Crystal record: EuFeC4 (Pbam)

The starting structure is that of PrCrB4 (Pbam), with Pr replaced by Eu, Cr replaced by Fe, and B replaced by C.

VASP relaxed the atoms and the lattice in PBE+U, with PBE PAW potentials (C, Fe_pv, Eu), a 520 eV cutoff, Gaussian smearing of 0.1 eV, U = 6 eV on Eu f and 5×3×6 k-points along the computed cell's own vectors. The spins are collinear and spin–orbit coupling is left out, so no moment has an orbital part. An atom's moment is the part within a sphere round it, so the atoms' moments needn't add up to the cell's. In a test, such moments on V to Ni lay typically 0.2 to 0.4 μB from measured ordered moments. In a test, a search of spin orders like the one below ended with antiparallel spins for three in four known antiferromagnets, and with parallel ones for seven in eight ferromagnets.

Computing times, on virtual CPUs of a shared server
Method | k-points | Work | Runs | Total CPU time
PBE+U (VASP) | 5×3×6 | 1 cell of 24 atoms, relaxed | 10 | 36 h
A total includes any relaxation, mostly from another method's geometry, and further runs for band edges, spin states, other properties or references, whose cells and meshes can differ.

A machine-learned potential finds that the relaxed structure, once disturbed, distorts and gains about 460 meV per atom or more. The atoms moved far, or the cell changed much in shape, as it relaxed. So its bonds may not be those of the starting structure. The PBE+U formation energy is against the pure elements, each relaxed by the same method, and has no fitted corrections. In a test on known compounds, such values lay typically 0.05 eV per atom from measured enthalpies, and over 0.18 in one case of ten.

Property | Method and value
Net spin moment of the 24-atom cell | PBE+U gives 19.55 μB
Formation energy | PBE+U gives 0.741 eV/atom
Volume | PBE+U gives 10.61 Å³ per atom

In PBE+U the state given has antiparallel spins that don't cancel, and no gap or one of under 0.1 eV. Its spins started with sizes of 3 μB on Fe and 7 μB on Eu. The crystal was first relaxed from a start with the spin of Eu opposed to those of the 3d metals, and two other patterns of signs were then tried at that geometry. The first state is the one given. The nearest other had parallel spins, with a net moment of 37.01 μB for this cell, and lay 110 meV per atom of Eu or Fe above it. An order that wasn't tried may lie lower. The relaxation kept the symmetry of the atoms and their starting spins. Any distortions of under 0.02 Å were then averaged out.

As the formation energy is positive, the crystal is unstable against its elements in this method.

The crystal is orthorhombic (Pbam). Its 24-atom cell in fractional coordinates:
a, b, c = 5.016, 9.695, 5.236 Å; α, β, γ = 90°, 90°, 90°
C 0.7893 0.1851 0.5
C 0.2107 0.8149 0.5
C 0.2893 0.3149 0.5
C 0.7107 0.6851 0.5
C 0.8644 0.031 0.5
C 0.1356 0.969 0.5
C 0.3644 0.469 0.5
C 0.6356 0.531 0.5
C 0.8874 0.4528 0.5
C 0.1126 0.5472 0.5
C 0.3874 0.0472 0.5
C 0.6126 0.9528 0.5
C 0.9778 0.3068 0.5
C 0.0222 0.6932 0.5
C 0.4778 0.1932 0.5
C 0.5222 0.8068 0.5
Fe 0.6255 0.087 0
Fe 0.3745 0.913 0
Fe 0.1255 0.413 0
Fe 0.8745 0.587 0
Eu 0.6181 0.3487 0
Eu 0.3819 0.6513 0
Eu 0.1181 0.1513 0
Eu 0.8819 0.8487 0

Spin moments in μB, in the same order of atoms:
PBE+U: 0.00 0.00 0.00 0.00 −0.01 −0.01 −0.01 −0.01 −0.01 −0.01 −0.01 −0.01 −0.02 −0.02 −0.02 −0.02 −2.18 −2.18 −2.18 −2.18 6.80 6.80 6.80 6.80